Crystal record: SnZn5S3Se3 (P3m1)

This crystal was derived from CdZn5S3Se3 (P3m1; itself made from ZnS by substitution) by replacing Cd by Sn.

How was it computed?
The geometry is from PBE (GPAW, 550 eV cutoff) under symmetry constraints. Values from the machine-learned potential MACE-MPA-0 follow a separate relaxation.

Computing times, on virtual CPUs of a shared server
Method | k-points | One run
PBE (GPAW) | 8×8×1 | 3.2 min on 2 CPUs
MACE-MPA-0 | n/a | under 1 s on 1 CPU
One run is the wall time to compute the 12-atom cell from scratch, at fixed geometry with those k-points, plus any analysis of its bands, orbitals and charges, which differs between methods.

A machine-learned potential finds that this structure, once disturbed, distorts and gains at least 35 meV per atom. The formation energy's elemental references include the S8 molecule.

Where are the atoms?
The crystal is trigonal (P3m1). Its primitive cell in extended XYZ format, in Å:
12
Lattice="3.4521 1.993 0 -3.4521 1.993 0 0 0 20.7102" pbc="T T T"
S 0 0 2.665
S 0 0 12.423
S -1.151 1.993 16.936
Zn 0 0 0.272
Zn -1.151 1.993 3.337
Zn 1.151 1.993 6.692
Zn 0 0 10.033
Zn 1.151 1.993 17.634
Se -1.151 1.993 5.858
Se 1.151 1.993 9.203
Se 1.151 1.993 20.146
Sn -1.151 1.993 13.885

Sn has 4 S at 2.73 to 3.05 Å.

What is known of its stability?
At 0 K, MACE-MPA-0 finds a vibration that is very soft or unstable.

What does the calculation predict?
Property | PBE | MACE-MPA-0
Band gap (eV) | 0.55 | n/a
Formation energy (eV/atom) | −0.631 | −0.649
Volume per atom (Å³) | 23.75 | 23.90
Harmonic-mean electron mass (m_e) | 0.843 | n/a
Harmonic-mean hole mass (m_e) | 0.49 | n/a

In PBE the gap is indirect; the conduction edge is mainly Sn p and S p.